Relaxed structures: HfZrMoN3

Biaxial strain was applied to HfZrMoN3 in the (0001) plane. Positive strain is tensile. The atoms and the rest of the lattice relaxed, so that the only stress is the imposed one.

HfZrMoN3 (P3m1), relaxed in PBE (VASP):
{"group": "P3m1", "cell": {"a": 3.081, "c": 16.463}, "sites": [["Hf", "1c", "2/3", "1/3", 0.2514], ["Hf", "1c", "2/3", "1/3", 0.9146], ["Mo", "1a", 0, 0, 0.7497], ["Mo", "1c", "2/3", "1/3", 0.5843], ["N", "1b", "1/3", "2/3", 0.1683], ["N", "1b", "1/3", "2/3", 0.3338], ["N", "1b", "1/3", "2/3", 0.5102], ["N", "1b", "1/3", "2/3", 0.6673], ["N", "1b", "1/3", "2/3", 0.8248], ["N", "1b", "1/3", "2/3", 0.9958], ["Zr", "1a", 0, 0, 0.0816], ["Zr", "1a", 0, 0, 0.4182]]}

HfZrMoN3 (P3m1), -2.4% biaxial strain in the (0001) plane, relaxed in LDA (Quantum ESPRESSO):
{"group": "P3m1", "cell": {"a": 2.958, "c": 16.506}, "sites": [["Hf", "1c", "2/3", "1/3", 0.2515], ["Hf", "1c", "2/3", "1/3", 0.9149], ["Mo", "1a", 0, 0, 0.7493], ["Mo", "1c", "2/3", "1/3", 0.5846], ["N", "1b", "1/3", "2/3", 0.1682], ["N", "1b", "1/3", "2/3", 0.3343], ["N", "1b", "1/3", "2/3", 0.5111], ["N", "1b", "1/3", "2/3", 0.6672], ["N", "1b", "1/3", "2/3", 0.8238], ["N", "1b", "1/3", "2/3", 0.9956], ["Zr", "1a", 0, 0, 0.0814], ["Zr", "1a", 0, 0, 0.418]]}

HfZrMoN3 (P3m1), -1.2% biaxial strain in the (0001) plane, relaxed in LDA (Quantum ESPRESSO):
{"group": "P3m1", "cell": {"a": 2.994, "c": 16.355}, "sites": [["Hf", "1c", "2/3", "1/3", 0.2516], ["Hf", "1c", "2/3", "1/3", 0.9146], ["Mo", "1a", 0, 0, 0.7493], ["Mo", "1c", "2/3", "1/3", 0.5847], ["N", "1b", "1/3", "2/3", 0.1683], ["N", "1b", "1/3", "2/3", 0.3344], ["N", "1b", "1/3", "2/3", 0.5106], ["N", "1b", "1/3", "2/3", 0.6672], ["N", "1b", "1/3", "2/3", 0.8241], ["N", "1b", "1/3", "2/3", 0.9956], ["Zr", "1a", 0, 0, 0.0814], ["Zr", "1a", 0, 0, 0.4182]]}

HfZrMoN3 (P3m1), +1.2% biaxial strain in the (0001) plane, relaxed in LDA (Quantum ESPRESSO):
{"group": "P3m1", "cell": {"a": 3.067, "c": 16.067}, "sites": [["Hf", "1c", "2/3", "1/3", 0.2515], ["Hf", "1c", "2/3", "1/3", 0.9141], ["Mo", "1a", 0, 0, 0.7495], ["Mo", "1c", "2/3", "1/3", 0.5846], ["N", "1b", "1/3", "2/3", 0.1678], ["N", "1b", "1/3", "2/3", 0.3343], ["N", "1b", "1/3", "2/3", 0.5102], ["N", "1b", "1/3", "2/3", 0.6673], ["N", "1b", "1/3", "2/3", 0.8247], ["N", "1b", "1/3", "2/3", 0.9958], ["Zr", "1a", 0, 0, 0.0814], ["Zr", "1a", 0, 0, 0.4188]]}

HfZrMoN3 (P3m1), +2.4% biaxial strain in the (0001) plane, relaxed in LDA (Quantum ESPRESSO):
{"group": "P3m1", "cell": {"a": 3.103, "c": 15.922}, "sites": [["Hf", "1c", "2/3", "1/3", 0.2518], ["Hf", "1c", "2/3", "1/3", 0.9137], ["Mo", "1a", 0, 0, 0.7491], ["Mo", "1c", "2/3", "1/3", 0.5851], ["N", "1b", "1/3", "2/3", 0.1676], ["N", "1b", "1/3", "2/3", 0.3345], ["N", "1b", "1/3", "2/3", 0.5099], ["N", "1b", "1/3", "2/3", 0.6674], ["N", "1b", "1/3", "2/3", 0.825], ["N", "1b", "1/3", "2/3", 0.9955], ["Zr", "1a", 0, 0, 0.0811], ["Zr", "1a", 0, 0, 0.4192]]}

HfZrMoN3 (P3m1), +2.4% biaxial strain in the (0001) plane, relaxed in PBE (VASP):
{"group": "P3m1", "cell": {"a": 3.155, "c": 16.192}, "sites": [["Hf", "1c", "2/3", "1/3", 0.2517], ["Hf", "1c", "2/3", "1/3", 0.914], ["Mo", "1a", 0, 0, 0.7498], ["Mo", "1c", "2/3", "1/3", 0.5845], ["N", "1b", "1/3", "2/3", 0.1676], ["N", "1b", "1/3", "2/3", 0.3341], ["N", "1b", "1/3", "2/3", 0.51], ["N", "1b", "1/3", "2/3", 0.6675], ["N", "1b", "1/3", "2/3", 0.8252], ["N", "1b", "1/3", "2/3", 0.9954], ["Zr", "1a", 0, 0, 0.0812], ["Zr", "1a", 0, 0, 0.419]]}

HfZrMoN3 (P3m1), +2.4% biaxial strain in the (0001) plane, other dimensions held, relaxed in LDA (Quantum ESPRESSO):
{"group": "P3m1", "cell": {"a": 3.103, "c": 16.215}, "sites": [["Hf", "1c", "2/3", "1/3", 0.2515], ["Hf", "1c", "2/3", "1/3", 0.9142], ["Mo", "1a", 0, 0, 0.7498], ["Mo", "1c", "2/3", "1/3", 0.5844], ["N", "1b", "1/3", "2/3", 0.1678], ["N", "1b", "1/3", "2/3", 0.3341], ["N", "1b", "1/3", "2/3", 0.5104], ["N", "1b", "1/3", "2/3", 0.6674], ["N", "1b", "1/3", "2/3", 0.8246], ["N", "1b", "1/3", "2/3", 0.9957], ["Zr", "1a", 0, 0, 0.0814], ["Zr", "1a", 0, 0, 0.4187]]}
